Computed properties of Ga2Bi2SeS (Cm)

Ga2Bi2SeS was modelled from InBiS (C2/m) by replacing In by Ga, then making a 1 + 1 superlattice of S and Se (100) planes (on the ordered crystal's own axes).

VASP relaxed the cell in HSE06+D3, with PBE PAW potentials (S, Ga_d, Se, Bi_d), a 450 eV cutoff, Gaussian smearing of 0.1 eV, 25% exact exchange screened at 0.2 1/Å, and energies, forces and stresses corrected to twice the k-points along each axis by r2SCAN's change. That geometry also served for rSCAN (VASP). A copy was also relaxed with r2SCAN+D3(BJ) (VASP).

Computing times, on virtual CPUs of a shared Intel Xeon server
Method | k-points | One run
HSE06+D3 (VASP) | 4×4×2 | 6 min on 16 CPUs
r2SCAN+D3(BJ) (VASP) | 6×6×4 | 2.6 min on 2 CPUs
rSCAN (VASP) | 6×6×4 | 4.6 min on 1 CPU
MS0 (VASP) | 6×6×4 | 5.7 min on 1 CPU
HSEsol (VASP) | 4×4×2 | 6.9 min on 8 CPUs
One run is the wall time to compute the 6-atom cell from scratch, at fixed geometry with those k-points, plus any analysis of its bands, orbitals and charges, which differs between methods. Semilocal runs correct the energies, forces and stresses of HSE06+D3 (VASP) and HSEsol (VASP) for a coarse k-mesh, and a single run's time leaves them out.

Spin-orbit coupling is left out of the properties listed below, though the crystal holds Bi. The formation energy's elemental references include the S8 molecule. HSE06+D3 (VASP): In tests on layered crystals, this functional mostly had a layer's own lattice within 1%, but put the layers 2 to 3% too far apart. The HSE06+D3 k-mesh is coarse, which can put its gap about 0.05 eV off.

data_Ga2Bi2SeS
_symmetry_space_group_name_H-M 'Cm'
_symmetry_Int_Tables_number 8
_cell_length_a 12.378
_cell_length_b 3.935
_cell_length_c 7.559
_cell_angle_alpha 90
_cell_angle_beta 110.94
_cell_angle_gamma 90
loop_
_atom_site_label
_atom_site_fract_x
_atom_site_fract_y
_atom_site_fract_z
Se1 0.3857 0 0.1057
S1 0.6251 0 0.9065
Ga1 0.1837 0 0.1042
Ga2 0.8121 0 0.8904
Bi1 0.1501 0 0.4373
Bi2 0.8433 0 0.556

Property | HSE06+D3 | r2SCAN+D3(BJ) | rSCAN
Band gap (eV) | 0.80 | 0.39 | 0.46
Formation energy (eV/atom) | n/a | −0.411 | n/a
Volume per atom (Å³) | 28.65 | 27.86 | n/a
Harmonic-mean electron mass (m_e) | n/a | 0.266 | n/a

In HSE06+D3 the gap is nearly direct. Rev-vdW-DF2 in the program VASP disagrees on the band gap, giving 0.09 eV.